Relaxed structures: Cu2SnS3

In Cu2SnS3, one Cu atom in 12 (site 2 of 2) was replaced by Ni or Pb. All runs used one cell of 36 atoms, in which the atoms and the lattice relaxed.

Cu2SnS3 (Cc), relaxed in r2SCAN0:
{"group": "Cc", "cell": {"a": 6.647, "b": 11.527, "c": 6.656, "beta": 109.47}, "sites": [["Cu", "4a", 0.0081, 0.0828, 0.0116], ["Cu", "4a", 0.4968, 0.2513, 0.0123], ["S", "4a", 0.1065, 0.0848, 0.379], ["S", "4a", 0.1286, 0.2437, 0.8785], ["S", "4a", 0.1297, 0.4143, 0.3857], ["Sn", "4a", 0.4832, 0.0921, 0.4922]]}

Ni substituting for Cu (site 2 of 2) in Cu2SnS3 (Cc), 1 in 12, spin-polarized, relaxed in r2SCAN:
36
Lattice="-1.0783 -5.7542 -6.229 -1.0806 5.7714 -6.2443 8.8969 0.0067 -6.2746" pbc="T T T"
S 6.568 1.006 -16.421
Cu 5.638 -0.893 -15.552
S 5.431 -0.953 -13.269
S 5.657 2.774 -13.26
S 2.306 1.066 -13.16
Sn 7.737 -1.065 -12.568
Sn 1.1 -1.048 -12.515
Cu 4.449 -2.846 -12.43
Cu 4.504 0.964 -12.434
Cu 7.784 2.933 -12.396
S 1.181 3.028 -10.174
S 4.523 -2.738 -10.14
S 7.835 -1.043 -10.059
S 4.289 0.981 -10.149
S 7.857 3.036 -10.111
S 1.18 -1.064 -9.995
S 4.517 4.721 -10.038
Sn 3.294 -4.684 -9.426
Ni -0.001 -2.891 -9.39
Sn -0.026 1.081 -9.412
Sn 6.597 1.075 -9.441
Cu 6.656 -2.896 -9.305
Cu 3.381 -0.933 -9.294
Cu 3.308 2.872 -9.321
S 0.055 -3.008 -7.125
S 3.185 -0.957 -7.005
S 3.386 2.762 -7.03
S -0.126 4.792 -7.008
S 6.706 1.042 -6.93
S 0.05 1.053 -6.897
Sn 5.491 -1.065 -6.295
Cu -1.045 -4.792 -6.19
Cu 2.156 -2.852 -6.216
Cu 2.259 0.96 -6.152
S 2.043 0.974 -3.861
Cu 1.133 -0.957 -3.047

Ni substituting for Cu (site 2 of 2) in Cu2SnS3 (Cc), 1 in 12, spin-polarized, relaxed in PBEsol (doubtful):
36
Lattice="-1.067 -5.696 -6.1987 -1.0632 5.7011 -6.2039 8.8261 0.0058 -6.2472" pbc="T T T"
S 6.511 0.984 -16.335
Cu 5.644 -0.928 -15.481
S 5.383 -0.956 -13.224
S 5.628 2.695 -13.202
S 2.306 1.079 -13.082
Sn 7.693 -1.075 -12.479
Cu 4.411 -2.818 -12.365
Sn 1.103 -1.04 -12.417
Cu 4.471 0.931 -12.368
Cu 7.727 2.884 -12.357
S 4.5 -2.694 -10.102
S 4.202 0.951 -10.115
S 7.868 3.005 -10.1
S 1.191 3.058 -10.114
S 7.767 -1.039 -9.956
S 4.532 4.629 -9.973
S 1.156 -1.167 -9.895
Sn 3.254 -4.654 -9.393
Sn 0.015 1.051 -9.38
Sn 6.528 1.09 -9.4
Ni 0.014 -2.87 -9.263
Cu 6.599 -2.87 -9.257
Cu 3.327 -0.942 -9.251
Cu 3.286 2.846 -9.281
S 0.086 -3.018 -7.075
S 3.136 -0.949 -6.987
S 3.377 2.709 -7.014
S -0.139 4.739 -6.984
S 0.065 1.054 -6.855
S 6.672 1.064 -6.88
Sn 5.455 -1.055 -6.272
Cu 2.151 -2.818 -6.165
Cu -1.035 -4.751 -6.141
Cu 2.238 0.948 -6.137
S 1.975 1.018 -3.885
Cu 1.125 -0.89 -3.036

Ni substituting for Cu (site 2 of 2) in Cu2SnS3 (Cc), 1 in 12, spin-polarized, relaxed in r2SCAN0:
36
Lattice="-1.1 -5.761 -6.2441 -1.1037 5.7746 -6.256 8.8854 0.0036 -6.254" pbc="T T T"
S 6.557 0.998 -16.4
Cu 5.585 -0.904 -15.547
S 5.588 2.831 -13.259
S 5.433 -0.959 -13.248
S 2.248 1.008 -13.211
Sn 7.693 -1.056 -12.566
Sn 1.046 -1.039 -12.539
Cu 4.409 -2.855 -12.434
Cu 4.488 0.979 -12.429
Cu 7.737 2.926 -12.401
S 4.47 -2.805 -10.132
S 1.137 -0.994 -10.066
S 7.793 -0.987 -10.1
S 4.313 0.979 -10.128
S 1.132 2.955 -10.149
S 7.77 2.98 -10.101
S 4.456 4.781 -10.087
Sn 3.252 -4.697 -9.424
Ni -0.049 -2.893 -9.409
Sn -0.078 1.061 -9.426
Sn 6.57 1.06 -9.434
Cu 6.625 -2.899 -9.302
Cu 3.378 -0.953 -9.293
Cu 3.281 2.867 -9.305
S 0.021 -2.942 -7.08
S 3.209 -0.964 -6.992
S 0.01 0.999 -6.958
S 6.675 0.984 -6.967
S 3.347 2.818 -7.005
S -0.111 4.793 -6.994
Sn 5.463 -1.059 -6.293
Cu -1.05 -4.786 -6.197
Cu 2.152 -2.852 -6.193
Cu 2.255 0.968 -6.153
S 2.088 0.956 -3.845
Cu 1.14 -0.983 -3.038

Ni substituting for Cu (site 2 of 2) in Cu2SnS3 (Cc), 1 in 12, spin-polarized, relaxed in HSE06:
36
Lattice="-1.1003 -5.7868 -6.272 -1.1077 5.8051 -6.2875 8.9315 0.0028 -6.2888" pbc="T T T"
S 6.593 1.006 -16.483
Cu 5.627 -0.905 -15.621
S 5.461 -0.96 -13.315
S 2.266 1.023 -13.276
S 5.623 2.845 -13.327
Sn 7.737 -1.059 -12.633
Sn 1.059 -1.039 -12.6
Cu 4.434 -2.864 -12.495
Cu 4.519 0.987 -12.49
Cu 7.78 2.944 -12.46
S 4.5 -2.814 -10.183
S 4.334 0.985 -10.18
S 1.14 2.976 -10.207
S 1.148 -1.006 -10.112
S 7.839 -0.997 -10.15
S 7.819 2.999 -10.15
S 4.485 4.799 -10.139
Sn 3.275 -4.722 -9.474
Sn -0.071 1.066 -9.475
Sn 6.607 1.066 -9.485
Ni -0.043 -2.905 -9.449
Cu 3.297 2.88 -9.355
Cu 6.663 -2.914 -9.349
Cu 3.402 -0.957 -9.338
S 0.018 -2.959 -7.126
S 3.222 -0.968 -7.028
S 0.015 1.011 -6.989
S 6.711 0.995 -7
S 3.364 2.831 -7.045
S -0.113 4.818 -7.03
Sn 5.492 -1.063 -6.328
Cu -1.048 -4.808 -6.222
Cu 2.157 -2.865 -6.229
Cu 2.274 0.976 -6.179
S 2.095 0.966 -3.861
Cu 1.154 -0.986 -3.051

Pb substituting for Cu (site 2 of 2) in Cu2SnS3 (Cc), 1 in 12, relaxed in r2SCAN:
36
Lattice="-1.0779 -5.7131 -6.3191 -0.9842 5.9099 -6.5151 8.9974 0.1798 -6.5412" pbc="T T T"
S 6.729 1.189 -16.874
Cu 5.839 -0.72 -15.962
S 5.513 -0.805 -13.708
S 2.421 1.354 -13.723
S 5.768 2.96 -13.75
Sn 1.208 -0.768 -13.109
Cu 7.965 3.137 -13.072
Cu 4.632 1.155 -12.886
Cu 4.525 -2.628 -12.771
Cu 7.79 -4.759 -12.65
Sn 7.812 -0.646 -12.736
S 1.54 -0.355 -10.705
S 7.795 3.119 -10.716
S 4.478 1.183 -10.551
S 1.403 3.364 -10.576
S 4.589 -2.604 -10.474
S 4.699 4.933 -10.507
S 7.87 -0.93 -10.137
Sn 0.078 1.485 -9.808
Sn 3.426 -4.578 -9.711
Sn 6.709 1.197 -9.672
Cu 3.5 3.09 -9.691
Cu 3.584 -0.723 -9.617
Cu 6.698 -2.831 -9.523
Pb 0.188 -2.518 -9.297
S 0.19 1.171 -7.351
S 3.501 2.94 -7.376
S 3.235 -0.85 -7.348
S -0.073 4.917 -7.311
S 6.73 1.171 -7.153
S -0.052 -3.014 -6.594
Cu 2.338 1.131 -6.553
Sn 5.531 -0.985 -6.538
Cu 2.225 -2.671 -6.363
S 2.206 0.904 -4.205
Cu 1.121 -0.868 -3.118

Pb substituting for Cu (site 2 of 2) in Cu2SnS3 (Cc), 1 in 12, relaxed in PBEsol:
36
Lattice="-1.0653 -5.6737 -6.2796 -0.9927 5.8459 -6.45 8.9147 0.1492 -6.4776" pbc="T T T"
S 6.588 1.141 -16.74
Cu 5.761 -0.751 -15.823
S 5.714 2.887 -13.657
S 5.431 -0.818 -13.591
S 2.408 1.326 -13.568
Sn 1.179 -0.814 -13.016
Cu 7.869 3.052 -12.935
Cu 4.572 1.132 -12.773
Cu 4.479 -2.657 -12.673
Cu 7.717 -4.789 -12.551
Sn 7.727 -0.737 -12.644
S 1.513 -0.37 -10.609
S 7.749 3.125 -10.633
S 4.403 1.154 -10.479
S 1.415 3.341 -10.489
S 4.561 -2.56 -10.408
S 4.659 4.832 -10.363
S 7.827 -0.939 -10.085
Sn 0.032 1.477 -9.713
Sn 3.416 -4.552 -9.627
Sn 6.647 1.196 -9.599
Cu 3.462 3.036 -9.582
Cu 6.639 -2.801 -9.468
Cu 3.529 -0.734 -9.545
Pb 0.226 -2.509 -9.209
S 3.165 -0.863 -7.31
S 3.466 2.836 -7.303
S -0.13 4.834 -7.268
S 0.137 1.101 -7.209
S 6.68 1.156 -7.08
S -0.015 -3.044 -6.496
Sn 5.467 -1 -6.471
Cu 2.288 1.074 -6.474
Cu 2.24 -2.689 -6.312
S 2.176 0.887 -4.172
Cu 1.13 -0.868 -3.102

Pb substituting for Cu (site 2 of 2) in Cu2SnS3 (Cc), 1 in 12, relaxed in HSE06:
36
Lattice="-1.0795 -5.7617 -6.3609 -1.0012 5.949 -6.5456 9.0532 0.1618 -6.5741" pbc="T T T"
S 6.826 1.199 -16.964
Cu 5.932 -0.737 -16.037
S 2.407 1.295 -13.856
S 5.58 -0.824 -13.766
S 5.777 3.015 -13.797
Sn 1.202 -0.772 -13.166
Cu 8.013 3.118 -13.118
Cu 4.69 1.144 -12.928
Cu 4.535 -2.649 -12.84
Sn 7.853 -0.673 -12.828
Cu 7.877 -4.784 -12.735
S 1.541 -0.342 -10.782
S 7.824 3.062 -10.7
S 4.502 1.164 -10.569
S 1.347 3.344 -10.623
S 4.714 4.995 -10.62
S 4.596 -2.705 -10.517
S 7.896 -0.905 -10.227
Sn 0.086 1.462 -9.851
Sn 3.446 -4.658 -9.782
Sn 6.713 1.16 -9.714
Cu 3.478 3.087 -9.743
Cu 6.738 -2.865 -9.578
Cu 3.621 -0.784 -9.649
Pb 0.191 -2.569 -9.402
S 3.306 -0.861 -7.351
S 0.17 1.126 -7.408
S 3.483 3.015 -7.404
S -0.046 4.947 -7.324
S 6.75 1.13 -7.221
S -0.069 -2.991 -6.718
Sn 5.573 -0.993 -6.58
Cu 2.354 1.151 -6.584
Cu 2.219 -2.687 -6.404
S 2.253 0.892 -4.204
Cu 1.125 -0.888 -3.109
